Crystal record: Sc4La3BiO12 (P1)

This crystal was built from ScBiO3 (Cc) by replacing 75% of the Bi by La in an ordered pattern.

How was it computed?
The geometry is from PBEsol (our DFT code, 420 eV cutoff). Single-point runs followed with the hybrid HSE06 (our DFT code).

Computing times, on virtual CPUs of a shared AMD EPYC server
Method | k-points | One run
PBEsol (our DFT code) | 4×4×2 | 1.9 min on 1 CPU
r2SCAN (our DFT code) | 4×4×2 | 87 s on 1 CPU
HSE06 (our DFT code) | 2×2×1 | 29 s on 1 CPU
One run is the wall time to compute the 20-atom cell from scratch, at fixed geometry with those k-points, plus any analysis of its bands, orbitals and charges, which differs between methods.

Spin-orbit coupling is left out of the properties listed below, though the crystal holds Bi.

Where are the atoms?
The crystal is triclinic (P1). Its primitive cell in POSCAR format:
Sc4La3BiO12
1.0
4.9498 -2.8587 -0.019
4.9473 2.8543 -0.0081
-3.2896 0.0195 9.3502
O Sc Bi La
12 4 1 3
Direct
0.0572 0.0119 0.2214
0.0293 0.0239 0.704
0.5229 0.5276 0.7096
0.5217 0.5067 0.2134
0.1768 0.2261 0.0083
0.2096 0.2282 0.5253
0.7024 0.7168 0.517
0.7071 0.8003 0.0296
0.0175 0.5723 0.2923
0.5583 0.0279 0.7869
0.1534 0.7326 0.9393
0.7044 0.1778 0.438
0.8686 0.3672 0.3645
0.3694 0.8705 0.8636
0.1276 0.5995 0.1187
0.6181 0.1222 0.6162
0.805 0.1505 0.0009
0.2439 0.7645 0.4971
0.9729 0.4884 0.7285
0.5106 0.9614 0.2363

What is known of its stability?
At 0 K, PBEsol finds no imaginary vibration at the zone centre, though the machine-learned potential MACE-MPA-0 finds it unstable, with imaginary vibration in a supercell of 80 atoms (down to 62i cm⁻¹). Its PBEsol energy of mixing from ScBiO3 and ScLaO3 in the Cc structure is +6 meV/atom.

What does the calculation predict?
Band gap (eV): PBEsol gives 3.32, HSE06 gives 4.55
Formation energy (eV/atom): PBEsol gives −3.294
Volume per atom (Å³): PBEsol gives 13.20
Bulk modulus (GPa): PBEsol gives 131

In PBEsol the gap is direct; the valence edge is mainly O p. MGGAC in the program VASP has no result, as it failed a test of convergence.